Relaxed structures: BaTaS3

Films of BaTaS3 with (10-10) faces were cut to different thicknesses. Each has the bulk's composition, and bare surfaces. The in-plane lattice was held at the bulk's, and all atoms relaxed.

BaTaS3 (P63/mmc), relaxed in PBEsol (GPAW):
{"group": "P6_3/mmc", "cell": {"a": 6.794, "c": 5.648}, "sites": [["Ba", "2d", "1/3", "2/3", 0.75], ["S", "6h", 0.1726, 0.3452, 0.25], ["Ta", "2a", 0, 0, 0]]}

The (10-10) surface of BaTaS3 (P63/mmc), 5.9 Å film, relaxed in PBEsol (GPAW):
10
Lattice="6.7943 0 0 0 5.6477 0 0 0 17.0599" pbc="T T F"
S 3.397 4.236 6.52
Ba 0 4.236 6.944
S 1.632 1.412 7.473
S 5.162 1.412 7.473
Ta 3.397 0 8.53
Ta 3.397 2.824 8.53
S 1.632 4.236 9.587
S 5.162 4.236 9.587
Ba 0 1.412 10.116
S 3.397 1.412 10.54

The (10-10) surface of BaTaS3 (P63/mmc), 5.9 Å film, relaxed in PBE (SIESTA):
10
Lattice="6.9462 0 0 0 5.7309 0 0 0 17.0599" pbc="T T F"
S 3.473 4.298 6.508
Ba 0 4.298 6.939
S 1.687 1.433 7.47
S 5.259 1.433 7.47
Ta 3.473 0 8.53
Ta 3.473 2.865 8.53
S 1.687 4.298 9.59
S 5.259 4.298 9.59
Ba 0 1.433 10.121
S 3.473 1.433 10.552

The (10-10) surface of BaTaS3 (P63/mmc), 11.7 Å film, relaxed in PBEsol (GPAW):
20
Lattice="6.7943 0 0 0 5.6477 0 0 0 22.9307" pbc="T T F"
S 3.397 4.236 6.463
Ba 0 4.236 6.996
S 1.595 1.412 7.499
S 5.199 1.412 7.499
Ta 3.397 0.023 8.448
Ta 3.397 2.801 8.448
S 1.679 4.236 9.563
S 5.115 4.236 9.563
Ba 0 1.412 10.541
S 3.397 1.412 10.507
S 0 4.236 12.423
Ba 3.397 4.236 12.389
S 1.718 1.412 13.368
S 5.077 1.412 13.368
Ta 0 2.847 14.482
Ta 0 5.624 14.482
S 1.802 4.236 15.432
S 4.993 4.236 15.432
Ba 3.397 1.412 15.935
S 0 1.412 16.468

The (10-10) surface of BaTaS3 (P63/mmc), 11.7 Å film, relaxed in PBE (SIESTA):
20
Lattice="6.9462 0 0 0 5.7309 0 0 0 22.9307" pbc="T T F"
S 3.473 4.298 6.385
Ba 0 4.298 6.943
S 1.649 1.433 7.434
S 5.297 1.433 7.434
Ta 3.473 0.038 8.372
Ta 3.473 2.828 8.372
S 1.746 4.298 9.507
S 5.2 4.298 9.507
Ba 0 1.433 10.545
S 3.473 1.433 10.455
Ba 3.473 4.298 12.385
S 0 4.298 12.476
S 1.727 1.433 13.424
S 5.22 1.433 13.424
Ta 0 2.903 14.558
Ta 0 5.693 14.558
S 1.824 4.298 15.497
S 5.122 4.298 15.497
Ba 3.473 1.433 15.987
S 0 1.433 16.546

The (10-10) surface of BaTaS3 (P63/mmc), 17.6 Å film, relaxed in PBEsol (GPAW):
30
Lattice="6.7943 0 0 0 5.6477 0 0 0 28.8015" pbc="T T F"
S 3.397 4.236 6.452
Ba 0 4.236 6.977
S 1.601 1.412 7.478
S 5.193 1.412 7.478
Ta 3.397 0.022 8.443
Ta 3.397 2.802 8.443
S 1.679 4.236 9.55
S 5.115 4.236 9.55
Ba 0 1.412 10.51
S 3.397 1.412 10.5
S 0 4.236 12.37
Ba 3.397 4.236 12.421
S 1.759 1.412 13.381
S 5.035 1.412 13.381
Ta 0 0 14.401
Ta 0 2.824 14.401
S 1.759 4.236 15.42
S 5.035 4.236 15.42
S 0 1.412 16.432
Ba 3.397 1.412 16.38
Ba 0 4.236 18.291
S 3.397 4.236 18.302
S 1.679 1.412 19.251
S 5.115 1.412 19.251
Ta 3.397 2.846 20.359
Ta 3.397 5.626 20.359
S 1.601 4.236 21.323
S 5.193 4.236 21.323
Ba 0 1.412 21.825
S 3.397 1.412 22.349

The (10-10) surface of BaTaS3 (P63/mmc), 17.6 Å film, relaxed in PBE (SIESTA):
30
Lattice="6.9462 0 0 0 5.7309 0 0 0 28.8015" pbc="T T F"
S 3.473 4.298 6.318
Ba 0 4.298 6.867
S 1.652 1.433 7.359
S 5.294 1.433 7.359
Ta 3.473 0.037 8.309
Ta 3.473 2.829 8.309
S 1.746 4.298 9.437
S 5.2 4.298 9.437
Ba 0 1.433 10.442
S 3.473 1.433 10.39
S 0 4.298 12.357
Ba 3.473 4.298 12.367
S 1.775 1.433 13.38
S 5.172 1.433 13.38
Ta 0 0 14.401
Ta 0 2.865 14.401
S 1.775 4.298 15.422
S 5.172 4.298 15.422
S 0 1.433 16.444
Ba 3.473 1.433 16.435
Ba 0 4.298 18.359
S 3.473 4.298 18.411
S 1.746 1.433 19.364
S 5.2 1.433 19.364
Ta 3.473 2.902 20.492
Ta 3.473 5.694 20.492
S 1.652 4.298 21.442
S 5.294 4.298 21.442
Ba 0 1.433 21.934
S 3.473 1.433 22.484
